Crystal record: NaPb2F5 (I4/mmm)

This crystal was derived from CsPb2F5 (I4/mmm) by replacing Cs by Na.

Method
Structure relaxed by rev-vdW-DF2 in the program Quantum ESPRESSO. Also run on that structure: the hybrid HSE06 (VASP). Relaxed separately: r2SCAN+rVV10 (VASP).

Computing times, on virtual CPUs of a shared Intel Xeon server
Method | k-points | One run
rev-vdW-DF2 (Quantum ESPRESSO) | 6×6×6 | 2.8 min on 4 CPUs
r2SCAN+rVV10 (VASP) | 6×6×6 | not given
DD-r2SCANH (VASP) | 3×3×3 | not given
HSE06 (VASP) | 3×3×3 | not given
One run is the wall time to compute the 8-atom cell from scratch, at fixed geometry with those k-points, plus any analysis of its bands, orbitals and charges, which differs between methods. One run of DD-r2SCANH (VASP) leaves out the run for its permittivity.

A machine-learned potential finds that this structure, once disturbed, distorts and gains at least 62 meV per atom. Spin-orbit coupling is left out of the properties listed below, though the crystal holds Pb.

Structure
data_NaPb2F5
_symmetry_space_group_name_H-M 'I4/mmm'
_symmetry_Int_Tables_number 139
_cell_length_a 4.557
_cell_length_b 4.557
_cell_length_c 13.413
_cell_angle_alpha 90
_cell_angle_beta 90
_cell_angle_gamma 90
loop_
_atom_site_label
_atom_site_fract_x
_atom_site_fract_y
_atom_site_fract_z
F1 0 0 0.5
F2 0 0.5 0.1206
Na1 0 0 0
Pb1 0 0 0.3336

Properties
Band gap (eV): rev-vdW-DF2 gives 4.11, HSE06 gives 5.23, r2SCAN+rVV10 gives 4.53
Formation energy (eV/atom): rev-vdW-DF2 gives −2.413, r2SCAN+rVV10 gives −2.586
Volume per atom (Å³): rev-vdW-DF2 gives 17.41, r2SCAN+rVV10 gives 16.33
Harmonic-mean electron mass (m_e): r2SCAN+rVV10 gives 0.640
Harmonic-mean hole mass (m_e): r2SCAN+rVV10 gives 2.14

In rev-vdW-DF2 the gap is direct; the valence edge is mainly F p and Pb s; the conduction edge is mainly Pb p. The hybrid DD-r2SCANH in the program VASP disagrees on the band gap, giving 6.74 eV.

Stability
At 0 K, rev-vdW-DF2 finds it unstable, with imaginary vibration at the zone centre (down to 94i cm⁻¹).